Orthorhombic AlInGaPSb2 from first principles

AlInGaPSb2 was derived from In2GaPSb2 (I-4m2; itself made from InSb by substitution) by replacing 50% of the In by Al in an ordered pattern.

How was it computed?
The geometry is from r2SCAN (our DFT code, 500 eV cutoff) under symmetry constraints. Single-point runs followed with the hybrid PBE0 (VASP). Values from PBEsol (our DFT code) follow a separate relaxation.

Computing times, on virtual CPUs of a shared Intel Xeon (Granite Rapids) server
Method | k-points | One run
r2SCAN (our DFT code) | 4×4×4 | 2 min on 2 CPUs
r2SCAN (VASP) | 4×4×4 | not given
PBEsol (our DFT code) | 4×4×4 | 2.2 min on 1 CPU
r2SCAN+rVV10 (VASP) | 4×4×4 | not given
PBE0 (VASP) | 2×2×2 | not given
One run is the wall time to compute the 12-atom cell from scratch, at fixed geometry with those k-points, plus any analysis of its bands, orbitals and charges, which differs between methods.

The formation energy's elemental references include orthorhombic P.

What does the calculation predict?
Band gap (eV): r2SCAN gives 0.56, PBE0 gives 1.58, PBEsol gives 0.17
Formation energy (eV/atom): r2SCAN gives −0.303, PBEsol gives −0.162
Volume per atom (Å³): r2SCAN gives 27.76, PBEsol gives 27.42
Bulk modulus (GPa): PBEsol gives 57

In r2SCAN the gap is direct in this ordered cell; the valence edge is mainly Sb p.

What is known of its stability?
At 0 K, r2SCAN finds no imaginary vibration at the zone centre. Its r2SCAN energy of mixing from In2GaPSb2 and Al2GaPSb2 in the I-4m2 structure is −4 meV/atom.

Where are the atoms?
The crystal is orthorhombic, C2221 (No. 20), with a = 6.068 Å, b = 18.124 Å, c = 6.057 Å. Its sites are P 4a (0.271, 0, 0); Ga 4b (0, 0.2525, 1/4); Al 4b (0, 0.5708, 1/4); In 4b (0, 0.0766, 3/4); Sb 8c (0.261, 0.1653, 0.482).